Relaxed structures: HfSiO4

Films of HfSiO4 with (10-10) faces were cut to different thicknesses. Each has the bulk's composition, and bare surfaces. Indices refer to the conventional cell of the ordered crystal (P63mc). The in-plane lattice was held at the bulk's, and all atoms relaxed.

HfSiO4 (P63mc), relaxed in PBE (GPAW):
{"group": "P6_3mc", "cell": {"a": 5.869, "c": 9.56}, "sites": [["Hf", "2b", "1/3", "2/3", 0.438], ["O", "2b", "1/3", "2/3", 0.2341], ["O", "6c", 0.0288, 0.5144, 0.0052], ["Si", "2b", "1/3", "2/3", 0.0624]]}

The (10-10) surface of HfSiO4 (P63mc), 5.1 Å film, relaxed in PBE (GPAW):
12
Lattice="9.5604 0 0 0 5.8685 0 0 0 17.764" pbc="T T F"
O 7.735 0 7.636
O 2.955 2.934 7.631
Hf 6.182 0 8.884
Si 8.868 0 8.885
O 0.275 1.325 8.884
O 5.056 1.609 8.88
Hf 1.401 2.934 8.88
Si 4.088 2.934 8.879
O 5.056 4.259 8.88
O 0.275 4.544 8.884
O 7.735 0 10.133
O 2.955 2.934 10.128
